Relaxed structures: CsCuBr3

In CsCuBr3, one Cu atom in 8 was replaced by Ag or Bi. All runs used one cell of 40 atoms, in which the atoms and the lattice relaxed.

CsCuBr3 (C2221), relaxed in HSE06:
{"group": "C222_1", "cell": {"a": 7.866, "b": 12.99, "c": 13.061}, "sites": [["Br", "4a", 0.0167, 0.5, 0.5], ["Br", "4b", 0, 0.2084, 0.75], ["Br", "8c", 0.1867, 0.2731, 0.9848], ["Br", "8c", 0.2405, 0.4331, 0.7123], ["Cs", "4a", 0.022, 0, 0.5], ["Cs", "4b", 0, 0.3158, 0.25], ["Cu", "8c", 0.0157, 0.3524, 0.6214]]}

Ag substituting for Cu in CsCuBr3 (C2221), 1 in 8, relaxed in HSE06:
40
Lattice="7.8663 -0.0332 0.0137 0.0557 -13.0317 -0.0404 -3.9838 6.4924 -13.1232" pbc="T T T"
Cs -3.744 -6.507 -13.084
Br -3.83 -0.044 -13.105
Cs 0.135 -0.003 -13.091
Br -1.553 3.541 -13.004
Br 2.427 -2.996 -12.908
Cu 0.059 4.51 -11.593
Cu 4.02 -1.975 -11.524
Br 1.844 -7.468 -10.398
Br -2.086 -0.906 -10.34
Br -0.008 2.548 -10.062
Cs -0.036 -4.164 -9.879
Br 3.904 -3.829 -9.87
Cs 3.886 2.364 -9.841
Br -2.048 -7.35 -9.493
Br 2.009 -0.913 -9.312
Ag -0.157 -8.509 -8.197
Cu 3.795 -1.949 -8.151
Br 5.388 -2.987 -6.775
Br 1.604 -9.572 -6.704
Cs 3.795 -6.58 -6.565
Br -0.13 -6.434 -6.492
Cs -0.155 0.007 -6.529
Br 3.803 -0.012 -6.545
Br 5.437 2.907 -6.353
Br 1.498 -3.561 -6.337
Cu -0.11 -4.575 -4.964
Cu 3.798 1.908 -4.988
Br 5.994 -5.648 -3.752
Br 2.081 0.832 -3.745
Br 3.998 -9.272 -3.364
Br -0.01 -2.737 -3.371
Cs 0.08 -8.945 -3.289
Cs 3.966 -2.396 -3.278
Br 1.924 -5.656 -2.784
Br 5.872 0.853 -2.74
Cu 4.127 -11.136 -1.636
Cu 0.169 -4.602 -1.592
Br 2.538 -10.083 -0.255
Br 6.443 -3.585 -0.22
Br 4.058 -0.034 0.006

Ag substituting for Cu in CsCuBr3 (C2221), 1 in 8, relaxed in PBEsol:
40
Lattice="7.523 -0.0173 0.0096 0.0288 -12.631 -0.0383 -3.7919 6.2857 -12.5428" pbc="T T T"
Br -3.693 -0.039 -12.555
Br -1.572 3.313 -12.452
Br 2.219 -3.015 -12.404
Cu 0.058 4.287 -11.058
Cu 3.827 -2.001 -11.018
Br 1.819 -7.31 -9.845
Br -1.95 -0.969 -9.786
Br 0.005 2.305 -9.556
Cs -0.02 -4.118 -9.43
Br 3.73 -3.885 -9.409
Cs 3.756 2.194 -9.423
Br -1.974 -7.211 -9.192
Br 1.903 -0.96 -9.033
Ag -0.126 -8.338 -7.819
Cu 3.646 -1.988 -7.791
Br 1.667 -9.39 -6.358
Br 5.281 -2.992 -6.426
Cs 3.646 -6.337 -6.276
Cs -0.138 -0.016 -6.253
Br 3.671 -0.025 -6.263
Br -0.077 -6.256 -6.223
Br 1.544 -3.334 -6.127
Br 5.304 2.931 -6.11
Cu 3.619 1.963 -4.759
Cu -0.07 -4.337 -4.723
Br 5.694 -5.379 -3.471
Br 1.927 0.902 -3.459
Br 3.79 -8.78 -3.17
Br 0.015 -2.444 -3.161
Cs 0.034 -8.559 -3.14
Cs 3.782 -2.238 -3.14
Br 1.854 -5.386 -2.786
Br 5.601 0.927 -2.767
Cu 3.875 -10.689 -1.569
Cu 0.117 -4.355 -1.538
Br 2.272 -9.674 -0.172
Br 6.019 -3.364 -0.156
Cs 0.175 -12.624 -0.042
Cs 3.915 -6.326 -0.017
Br 3.846 -0.021 -0.009

Ag substituting for Cu in CsCuBr3 (C2221), 1 in 8, relaxed in r2SCAN:
40
Lattice="7.7079 -0.0217 0.0149 0.0364 -12.8647 -0.0417 -3.897 6.4013 -12.7673" pbc="T T T"
Cs -3.693 -6.456 -12.795
Br -3.775 -0.041 -12.775
Cs 0.136 -0.041 -12.779
Br -1.58 3.393 -12.653
Br 2.312 -3.052 -12.598
Cu 0.05 4.391 -11.253
Cu 3.924 -2.015 -11.216
Br 1.834 -7.437 -10.036
Br -2.02 -0.975 -9.984
Br -0.002 2.392 -9.729
Cs -0.028 -4.177 -9.601
Br 3.813 -3.909 -9.572
Cs 3.836 2.258 -9.585
Br -2.013 -7.329 -9.341
Br 1.959 -0.969 -9.168
Ag -0.145 -8.469 -7.948
Cu 3.723 -1.995 -7.926
Br 5.36 -3.025 -6.562
Br 1.674 -9.546 -6.488
Cs 3.714 -6.458 -6.395
Cs -0.164 -0.007 -6.367
Br 3.74 -0.023 -6.378
Br -0.1 -6.365 -6.329
Br 1.534 -3.417 -6.212
Br 5.392 2.966 -6.2
Cu 3.693 1.975 -4.861
Cu -0.087 -4.448 -4.817
Br 5.846 -5.496 -3.556
Br 1.995 0.901 -3.549
Br 3.892 -9.005 -3.233
Cs 0.042 -8.745 -3.2
Br 0.009 -2.554 -3.231
Cs 3.875 -2.301 -3.192
Br 1.886 -5.502 -2.811
Br 5.734 0.923 -2.781
Cu 3.993 -10.922 -1.59
Cu 0.135 -4.468 -1.554
Br 2.38 -9.877 -0.203
Br 6.214 -3.451 -0.18
Br 3.956 -0.025 -0.004
